Relaxed structures: CaMg4Hf

In CaMg4Hf, every Hf atom was replaced by Sc, Mn, Zr or Ta. Each began in the structure of CaMg4Hf, and the atoms and the lattice relaxed within its symmetry.

CaMg4Sc (P-6m2), relaxed in PBE (VASP):
{"group": "P-6m2", "cell": {"a": 6.05, "c": 9.725}, "sites": [["Ca", "2g", 0, 0, 0.1921], ["Mg", "2h", "1/3", "2/3", 0.2492], ["Mg", "3j", 0.5057, 0.0115, 0], ["Mg", "3k", 0.1645, 0.329, 0.5], ["Sc", "2i", "2/3", "1/3", 0.3231]]}

CaMg4Ta (P-6m2), held on the lattice of CaMg4Hf, relaxed in PBE (VASP):
{"group": "P-6m2", "cell": {"a": 5.987, "c": 9.535}, "sites": [["Ca", "2g", 0, 0, 0.1976], ["Mg", "2h", "1/3", "2/3", 0.2539], ["Mg", "3j", 0.5046, 0.0092, 0], ["Mg", "3k", 0.1642, 0.3283, 0.5], ["Ta", "2i", "2/3", "1/3", 0.3691]]}
